Relaxed structures: PtNiSi2

The outermost plane of Pt on both faces of a (010) film of PtNiSi2 was replaced by Co, Pd or Ir. The film has 16 atoms in its cell. They relaxed, at the in-plane lattice that an earlier step gave it.

A (010) film of PtNiSi2, about 12 Å thick (on the ordered crystal's own axes), relaxed in PBE (VASP):
16
Lattice="5.4072 0 0 0 3.4776 0 0 0 23.9053" pbc="T T F"
Pt 5.197 1.739 6.744
Si 3.651 0 7.16
Si 1.792 1.739 8.018
Ni 0.069 0 8.751
Ni 2.749 0 9.316
Si 4.433 1.739 9.864
Si 0.996 0 10.842
Pt 2.742 1.739 11.571
Pt 0.039 1.739 12.334
Si 3.699 0 13.064
Si 1.729 1.739 14.041
Ni 0.046 0 14.589
Ni 2.773 0 15.154
Si 4.495 1.739 15.888
Si 0.947 0 16.745
Pt 2.493 1.739 17.162

A (010) film of PtNiSi2, about 12 Å thick (on the ordered crystal's own axes), with Co for the outermost Pt, relaxed in PBE (VASP):
16
Lattice="5.4072 0 0 0 3.4776 0 0 0 23.4175" pbc="T T F"
Co 5.129 1.739 6.791
Si 3.744 0 7.001
Si 1.735 1.739 7.803
Ni 0.103 0 8.549
Ni 2.714 0 9.082
Si 4.431 1.739 9.519
Si 0.985 0 10.648
Pt 2.787 1.739 11.277
Pt 0.083 1.739 12.14
Si 3.689 0 12.769
Si 1.728 1.739 13.898
Ni 0.011 0 14.335
Ni 2.807 0 14.869
Si 4.439 1.739 15.615
Si 1.04 0 16.417
Co 2.426 1.739 16.626

A (010) film of PtNiSi2, about 12 Å thick (on the ordered crystal's own axes), with Pd for the outermost Pt, relaxed in PBE (VASP):
16
Lattice="5.4072 0 0 0 3.4776 0 0 0 23.4175" pbc="T T F"
Pd 5.208 1.739 6.465
Si 3.625 0 6.977
Si 1.804 1.739 7.801
Ni 0.08 0 8.484
Ni 2.752 0 9.124
Si 4.434 1.739 9.608
Si 0.983 0 10.602
Pt 2.744 1.739 11.334
Pt 0.04 1.739 12.083
Si 3.686 0 12.816
Si 1.73 1.739 13.809
Ni 0.049 0 14.293
Ni 2.784 0 14.934
Si 4.507 1.739 15.616
Si 0.921 0 16.441
Pd 2.504 1.739 16.953

A (010) film of PtNiSi2, about 12 Å thick (on the ordered crystal's own axes), with Ir for the outermost Pt, relaxed in PBE (VASP):
16
Lattice="5.4072 0 0 0 3.4776 0 0 0 23.4175" pbc="T T F"
Ir 5.212 1.739 6.491
Si 3.74 0 6.94
Si 1.733 1.739 7.782
Ni 0.065 0 8.532
Ni 2.725 0 9.046
Si 4.429 1.739 9.604
Si 0.987 0 10.616
Pt 2.738 1.739 11.304
Pt 0.034 1.739 12.114
Si 3.691 0 12.801
Si 1.725 1.739 13.813
Ni 0.022 0 14.371
Ni 2.768 0 14.886
Si 4.436 1.739 15.635
Si 1.036 0 16.478
Ir 2.509 1.739 16.927
